Relaxed structures: Cd6S5Se

One point defect at a time was put into Cd6S5Se: Se-on-S antisite (site 1 of 3); S vacancy (site 3 of 3); S interstitial. The perfect cell has 24 atoms. Its lattice was held, and the atoms relaxed.

Cd6S5Se (R3), relaxed in HSE06:
{"group": "R3", "cell": {"a": 7.273, "c": 20.475}, "sites": [["Cd", "3a", 0, 0, 0.3351], ["Cd", "3a", 0, 0, 0.6698], ["Cd", "3a", 0, 0, 0.9985], ["Cd", "9b", 0.0115, 0.6759, 0.8322], ["S", "3a", 0, 0, 0.2095], ["S", "3a", 0, 0, 0.8736], ["S", "9b", 0.0001, 0.6692, 0.0408], ["Se", "3a", 0, 0, 0.5406]]}

Cd6S5Se (R3), relaxed in PBEsol:
{"group": "R3", "cell": {"a": 7.193, "c": 20.28}, "sites": [["Cd", "3a", 0, 0, 0.002], ["Cd", "3a", 0, 0, 0.3302], ["Cd", "3a", 0, 0, 0.6645], ["Cd", "9b", 0.0028, 0.6572, 0.5013], ["S", "3a", 0, 0, 0.1266], ["S", "3a", 0, 0, 0.79], ["S", "9b", 0.0029, 0.6667, 0.6258], ["Se", "3a", 0, 0, 0.4594]]}

Cd6S5Se (R3), relaxed in r2SCAN+D3(BJ)-ATM:
{"group": "R3", "cell": {"a": 7.232, "c": 20.374}, "sites": [["Cd", "3a", 0, 0, 0.002], ["Cd", "3a", 0, 0, 0.3302], ["Cd", "3a", 0, 0, 0.6644], ["Cd", "9b", 0.0029, 0.6574, 0.5012], ["S", "3a", 0, 0, 0.1267], ["S", "3a", 0, 0, 0.7899], ["S", "9b", 0.003, 0.6667, 0.6259], ["Se", "3a", 0, 0, 0.4594]]}

A neutral Se-on-S antisite (site 1 of 3) in Cd6S5Se (R3), 24-atom cell, relaxed in HSE06:
24
Lattice="-7.2726 0 0 3.6363 -6.2982 0 3.6363 -2.0994 13.6502" pbc="T T T"
Cd -0.038 -0.062 0.071
S 3.627 -6.311 2.616
S 0.015 -4.202 2.557
Se -3.64 -2.088 2.605
Cd -2.373 -4.259 3.411
Cd 1.237 -6.227 3.474
Cd 1.138 -2.116 3.459
S 1.203 -6.282 6.014
S -2.406 -4.198 5.964
S 1.203 -2.115 5.998
Cd 3.647 -6.291 6.753
Cd -0.012 -4.192 6.846
Cd -3.636 -2.112 6.774
S -3.644 -2.115 9.337
Se 3.651 -6.296 9.389
S -0.011 -4.185 9.394
Cd 1.133 -6.312 10.172
Cd 1.262 -2.158 10.25
Cd -2.4 -4.125 10.259
Se 1.204 -6.315 12.814
S -2.435 -4.181 12.808
S 1.233 -2.098 12.801
Cd 3.712 -6.299 13.647
Cd -0.035 -4.132 13.619

A neutral Se-on-S antisite (site 1 of 3) in Cd6S5Se (R3), 24-atom cell, relaxed in PBEsol:
24
Lattice="-7.1928 0 0 3.5964 -6.2291 0 3.5964 -2.0764 13.5199" pbc="T T T"
Cd -0.04 -0.063 0.082
S 0.017 -4.157 2.523
S 3.586 -6.243 2.596
Se -3.6 -2.063 2.581
Cd 1.222 -6.154 3.449
Cd -2.343 -4.213 3.375
Cd 1.123 -2.097 3.429
S -2.376 -4.152 5.901
S 1.188 -2.094 5.941
S 1.189 -6.211 5.962
Cd 3.609 -6.221 6.686
Cd -3.595 -2.091 6.701
Cd -0.014 -4.146 6.788
S -3.604 -2.094 9.237
Se 3.611 -6.226 9.299
S -0.013 -4.139 9.307
Cd 1.117 -6.246 10.074
Cd -2.376 -4.075 10.166
Cd 1.252 -2.135 10.152
Se 1.189 -6.248 12.69
S -2.41 -4.132 12.686
S 1.223 -2.075 12.674
Cd 3.674 -6.231 13.511
Cd -0.035 -4.084 13.489

A neutral Se-on-S antisite (site 1 of 3) in Cd6S5Se (R3), 24-atom cell, relaxed in r2SCAN:
24
Lattice="-7.2621 0 0 3.631 -6.2891 0 3.631 -2.0964 13.6339" pbc="T T T"
Cd -0.04 -0.063 0.08
S 0.017 -4.196 2.547
S 3.621 -6.302 2.618
Se -3.635 -2.082 2.602
Cd -2.367 -4.251 3.403
Cd 1.233 -6.214 3.475
Cd 1.135 -2.116 3.456
S 1.2 -6.272 6.012
S -2.4 -4.193 5.953
S 1.2 -2.114 5.991
Cd 3.643 -6.281 6.743
Cd -0.014 -4.186 6.845
Cd -3.63 -2.111 6.759
S -3.638 -2.113 9.318
Se 3.647 -6.285 9.377
S -0.012 -4.178 9.387
Cd 1.131 -6.305 10.158
Cd 1.264 -2.154 10.237
Cd -2.398 -4.116 10.25
Se 1.2 -6.309 12.798
S -2.433 -4.174 12.794
S 1.233 -2.096 12.783
Cd 3.706 -6.292 13.624
Cd -0.035 -4.126 13.603

A neutral Se-on-S antisite (site 1 of 3) in Cd6S5Se (R3), 24-atom cell, relaxed in r2SCAN+D3(BJ)-ATM:
24
Lattice="-7.2323 0 0 3.6162 -6.2634 0 3.6162 -2.0878 13.5826" pbc="T T T"
Cd -0.041 -0.064 0.083
S 0.017 -4.18 2.534
S 3.605 -6.276 2.611
Se -3.62 -2.073 2.594
Cd -2.356 -4.234 3.388
Cd 1.129 -2.108 3.444
Cd 1.227 -6.187 3.465
S -2.389 -4.175 5.929
S 1.195 -6.245 5.991
S 1.194 -2.106 5.97
Cd 3.629 -6.254 6.718
Cd -3.615 -2.103 6.73
Cd -0.015 -4.168 6.821
Se 3.633 -6.259 9.343
S -3.622 -2.105 9.279
S -0.012 -4.161 9.353
Cd 1.126 -6.281 10.12
Cd -2.389 -4.097 10.213
Cd 1.261 -2.146 10.197
Se 1.194 -6.284 12.75
S -2.423 -4.156 12.746
S 1.229 -2.088 12.733
Cd 3.692 -6.266 13.57
Cd -0.035 -4.109 13.552

A neutral S vacancy (site 3 of 3) in Cd6S5Se (R3), 24-atom cell, relaxed in HSE06:
23
Lattice="-7.2726 0 0 3.6363 -6.2982 0 3.6363 -2.0994 13.6502" pbc="T T T"
Cd 3.636 -6.298 0.075
Cd 0 -4.199 0.35
S 3.636 -6.298 2.639
Se -3.636 -2.099 2.617
Cd 1.091 -5.98 3.295
Cd -2.088 -4.253 3.295
Cd 0.997 -2.363 3.295
S 1.168 -6.239 5.889
S -2.351 -4.19 5.889
S 1.183 -2.168 5.889
Cd 3.636 -6.298 6.606
Cd -3.636 -2.099 6.706
Cd 0 -4.199 6.934
Se 3.636 -6.298 9.306
S -3.636 -2.099 9.346
S 0 -4.199 9.496
Cd 1.183 -6.334 10.306
Cd -2.441 -4.156 10.306
Cd 1.257 -2.107 10.306
S 1.268 -6.319 12.898
S -2.47 -4.237 12.898
S 1.202 -2.041 12.898
Cd 0 -4.199 13.611

A neutral S vacancy (site 3 of 3) in Cd6S5Se (R3), 24-atom cell, relaxed in PBEsol:
23
Lattice="-7.1928 0 0 3.5964 -6.2291 0 3.5964 -2.0764 13.5199" pbc="T T T"
Cd 3.596 -6.229 0.075
Cd 0 -4.153 0.474
S 3.596 -6.229 2.622
Se -3.596 -2.076 2.594
Cd 1.056 -5.876 3.23
Cd -2.02 -4.206 3.23
Cd 0.964 -2.377 3.23
S 1.144 -6.159 5.806
S -2.31 -4.141 5.806
S 1.165 -2.159 5.806
Cd 3.596 -6.229 6.499
Cd -3.596 -2.076 6.625
Cd 0 -4.153 6.894
Se 3.596 -6.229 9.183
S -3.596 -2.076 9.247
S 0 -4.153 9.429
Cd 1.182 -6.272 10.225
Cd -2.426 -4.117 10.225
Cd 1.244 -2.069 10.225
S 1.279 -6.251 12.794
S -2.456 -4.211 12.794
S 1.178 -1.996 12.794
Cd 0 -4.153 13.472

A neutral S vacancy (site 3 of 3) in Cd6S5Se (R3), 24-atom cell, relaxed in r2SCAN:
23
Lattice="-7.2621 0 0 3.631 -6.2891 0 3.631 -2.0964 13.6339" pbc="T T T"
Cd 3.631 -6.289 0.071
Cd 0 -4.193 0.465
S 3.631 -6.289 2.641
Se -3.631 -2.096 2.61
Cd 1.072 -5.946 3.265
Cd -2.055 -4.245 3.265
Cd 0.982 -2.387 3.265
S 1.157 -6.221 5.862
S -2.335 -4.181 5.862
S 1.178 -2.176 5.862
Cd 3.631 -6.289 6.561
Cd -3.631 -2.096 6.684
Cd 0 -4.193 6.949
Se 3.631 -6.289 9.266
S -3.631 -2.096 9.328
S 0 -4.193 9.507
Cd 1.194 -6.331 10.306
Cd -2.449 -4.157 10.306
Cd 1.255 -2.089 10.306
S 1.289 -6.311 12.898
S -2.479 -4.25 12.898
S 1.19 -2.017 12.898
Cd 0 -4.193 13.58

A neutral S vacancy (site 3 of 3) in Cd6S5Se (R3), 24-atom cell, relaxed in r2SCAN+D3(BJ)-ATM:
23
Lattice="-7.2323 0 0 3.6162 -6.2634 0 3.6162 -2.0878 13.5826" pbc="T T T"
Cd 3.616 -6.263 0.071
Cd 0 -4.176 0.506
S 3.616 -6.263 2.637
Se -3.616 -2.088 2.601
Cd 1.06 -5.909 3.242
Cd -2.031 -4.227 3.242
Cd 0.971 -2.391 3.242
S 1.148 -6.191 5.83
S -2.319 -4.162 5.83
S 1.172 -2.174 5.83
Cd 3.616 -6.263 6.517
Cd -3.616 -2.088 6.652
Cd 0 -4.176 6.936
Se 3.616 -6.263 9.216
S -3.616 -2.088 9.29
S 0 -4.176 9.483
Cd 1.195 -6.309 10.273
Cd -2.446 -4.144 10.273
Cd 1.25 -2.074 10.273
S 1.294 -6.287 12.856
S -2.476 -4.241 12.856
S 1.181 -1.999 12.856
Cd 0 -4.176 13.523

A neutral S interstitial in Cd6S5Se (R3), 24-atom cell, relaxed in HSE06:
25
Lattice="-7.2726 0 0 3.6363 -6.2982 0 3.6363 -2.0994 13.6502" pbc="T T T"
S -2.172 -4.791 0.113
Cd -0.251 -0.363 0.242
Cd 0.315 -4.279 0.289
Se -3.676 -2.13 2.548
S 3.553 -6.504 2.765
S 0.104 -4.318 2.796
Cd -2.411 -4.36 3.177
Cd 1.196 -2.206 3.597
Cd 1.204 -6.405 3.668
S -2.474 -4.292 5.814
S 1.183 -2.208 6.096
S 1.144 -6.406 6.17
Cd 3.643 -6.344 6.723
Cd -0.136 -4.268 6.775
Cd -3.655 -2.292 6.805
Se 3.576 -6.42 9.348
S -0.16 -4.243 9.318
S -3.719 -2.296 9.351
Cd 1.007 -6.43 9.899
Cd 1.176 -2.279 10.186
Cd -2.498 -4.305 10.297
S 1.007 -5.567 12.264
S 1.255 -2.033 12.735
S 4.687 -4.292 12.826
Cd -0.262 -3.84 13.616

A neutral S interstitial in Cd6S5Se (R3), 24-atom cell, relaxed in PBEsol:
25
Lattice="-7.1928 0 0 3.5964 -6.2291 0 3.5964 -2.0764 13.5199" pbc="T T T"
S -2.139 -4.758 0.16
Cd -0.259 -0.386 0.215
Cd 0.349 -4.253 0.342
Se -3.633 -2.084 2.5
S 3.512 -6.443 2.717
S 0.122 -4.262 2.81
Cd -2.387 -4.308 3.075
Cd 1.205 -2.161 3.586
Cd 1.203 -6.343 3.655
S -2.458 -4.235 5.706
S 1.123 -6.334 6.129
S 1.167 -2.178 6.062
Cd 3.603 -6.251 6.647
Cd -0.159 -4.222 6.697
Cd -3.608 -2.274 6.749
Se 3.476 -6.355 9.245
S -0.205 -4.217 9.223
S -3.7 -2.287 9.272
Cd 0.931 -6.368 9.87
Cd 1.12 -2.262 10.04
Cd -2.512 -4.288 10.215
S 1.169 -5.442 12.18
S 1.254 -1.981 12.561
S 4.658 -4.272 12.71
Cd -0.236 -3.778 13.455

A neutral S interstitial in Cd6S5Se (R3), 24-atom cell, relaxed in r2SCAN:
25
Lattice="-7.2621 0 0 3.631 -6.2891 0 3.631 -2.0964 13.6339" pbc="T T T"
S -2.166 -4.794 0.13
Cd -0.268 -0.37 0.242
Cd 0.33 -4.271 0.323
Se -3.669 -2.112 2.526
S 3.542 -6.503 2.764
S 0.117 -4.309 2.821
Cd -2.41 -4.351 3.121
Cd 1.212 -2.193 3.607
Cd 1.204 -6.405 3.687
S -2.477 -4.282 5.77
S 1.183 -2.204 6.104
S 1.136 -6.4 6.184
Cd 3.64 -6.323 6.707
Cd -0.153 -4.262 6.754
Cd -3.644 -2.302 6.807
Se 3.553 -6.416 9.329
S -0.181 -4.249 9.299
S -3.717 -2.309 9.349
Cd 0.985 -6.428 9.9
Cd 1.159 -2.287 10.146
Cd -2.507 -4.321 10.302
S 1.065 -5.538 12.26
S 1.26 -1.997 12.689
S 4.686 -4.288 12.82
Cd -0.25 -3.807 13.578

A neutral S interstitial in Cd6S5Se (R3), 24-atom cell, relaxed in r2SCAN+D3(BJ)-ATM:
25
Lattice="-7.2323 0 0 3.6162 -6.2634 0 3.6162 -2.0878 13.5826" pbc="T T T"
S -2.151 -4.782 0.135
Cd -0.276 -0.374 0.235
Cd 0.343 -4.252 0.345
Se -3.652 -2.095 2.505
S 3.525 -6.479 2.748
S 0.122 -4.289 2.828
Cd -2.402 -4.331 3.086
Cd 1.217 -2.176 3.601
Cd 1.201 -6.385 3.685
S -2.473 -4.262 5.73
S 1.177 -2.193 6.09
S 1.127 -6.376 6.17
Cd 3.625 -6.289 6.677
Cd -0.162 -4.245 6.721
Cd -3.627 -2.299 6.789
Se 3.521 -6.395 9.289
S -0.197 -4.243 9.259
S -3.707 -2.311 9.321
Cd 0.963 -6.409 9.881
Cd 1.139 -2.286 10.088
Cd -2.508 -4.319 10.274
S 1.108 -5.498 12.223
S 1.261 -1.967 12.619
S 4.676 -4.273 12.779
Cd -0.238 -3.773 13.513
